Relaxed structures: Os

Hydrostatic pressure was applied to Os. The atoms and the lattice relaxed at each pressure.

Os (P63/mmc), at 2.5 GPa, relaxed in r2SCAN (VASP):
{"group": "P6_3/mmc", "cell": {"a": 2.735, "c": 4.314}, "sites": [["Os", "2c", "1/3", "2/3", 0.25]]}

Os (P63/mmc), at 2.5 GPa, relaxed in LAK (VASP):
{"group": "P6_3/mmc", "cell": {"a": 2.751, "c": 4.328}, "sites": [["Os", "2c", "1/3", "2/3", 0.25]]}

Os (P63/mmc), at 5 GPa, relaxed in r2SCAN (VASP):
{"group": "P6_3/mmc", "cell": {"a": 2.729, "c": 4.307}, "sites": [["Os", "2c", "1/3", "2/3", 0.25]]}

Os (P63/mmc), at 5 GPa, relaxed in LAK (VASP):
{"group": "P6_3/mmc", "cell": {"a": 2.746, "c": 4.321}, "sites": [["Os", "2c", "1/3", "2/3", 0.25]]}

Os (P63/mmc), at 7.5 GPa, relaxed in r2SCAN (VASP):
{"group": "P6_3/mmc", "cell": {"a": 2.724, "c": 4.3}, "sites": [["Os", "2c", "1/3", "2/3", 0.25]]}

Os (P63/mmc), at 7.5 GPa, relaxed in LAK (VASP):
{"group": "P6_3/mmc", "cell": {"a": 2.74, "c": 4.313}, "sites": [["Os", "2c", "1/3", "2/3", 0.25]]}
